In2Ga3P2Bi3 (R3m)

This crystal was built from In2Ga3P2As3 (R3m; itself made from GaAs by substitution) by replacing As by Bi.

Structure relaxed by r2SCAN in our DFT code. Relaxed separately: PBEsol (our DFT code) and the machine-learned potential PET-OMAD-S.

Computing times, on virtual CPUs of a shared AMD EPYC server
Method | k-points | One run
r2SCAN (our DFT code) | 9×9×9 | 2.7 min on 2 CPUs
PBEsol (our DFT code) | 9×9×9 | 2.8 min on 1 CPU
TM (VASP) | 9×9×9 | not given
HISS+SOC (our DFT code) | 5×5×5 | 3 min on 16 CPUs
HSE06 (our DFT code) | 9×9×9 | 2 min on 16 CPUs
PET-OMAD-S | n/a | under 1 s on 1 CPU
One run is the wall time to compute the 10-atom cell from scratch, at fixed geometry with those k-points, plus any analysis of its bands, orbitals and charges, which differs between methods.

The formation energy's elemental references include orthorhombic P. The density of states is a broadened average over interpolated bands, and can be 20% or more from the value at the Fermi level itself.

data_In2Ga3P2Bi3
_symmetry_space_group_name_H-M 'R3m'
_symmetry_Int_Tables_number 160
_cell_length_a 4.349
_cell_length_b 4.349
_cell_length_c 53.901
_cell_angle_alpha 90
_cell_angle_beta 90
_cell_angle_gamma 120
loop_
_atom_site_label
_atom_site_fract_x
_atom_site_fract_y
_atom_site_fract_z
P1 0 0 0.1478
P2 0 0 0.3504
Ga1 0 0 0.0063
Ga2 0 0 0.6033
Ga3 0 0 0.3942
Bi1 0 0 0.9548
Bi2 0 0 0.5525
Bi3 0 0 0.7459
In1 0 0 0.195
In2 0 0 0.7998

At 0 K, PBEsol finds no imaginary vibration at the zone centre, though PET-OMAD-S finds a vibration that is very soft or unstable.

Formation energy (eV/atom): r2SCAN gives −0.089, PBEsol gives 0.012, PET-OMAD-S gives 0.009
Volume per atom (Å³): r2SCAN gives 29.43, PBEsol gives 29.05, PET-OMAD-S gives 28.92
Bulk modulus (GPa): PBEsol gives 48, PET-OMAD-S gives 46
Density of states at E_F (states/eV per atom): r2SCAN gives 0.09, PBEsol gives 0.11
Shear modulus (GPa): PBEsol gives 20, PET-OMAD-S gives 19
Debye temperature from elasticity (K): PBEsol gives 192, PET-OMAD-S gives 184

It has no band gap in r2SCAN. It has none in HSE06 either.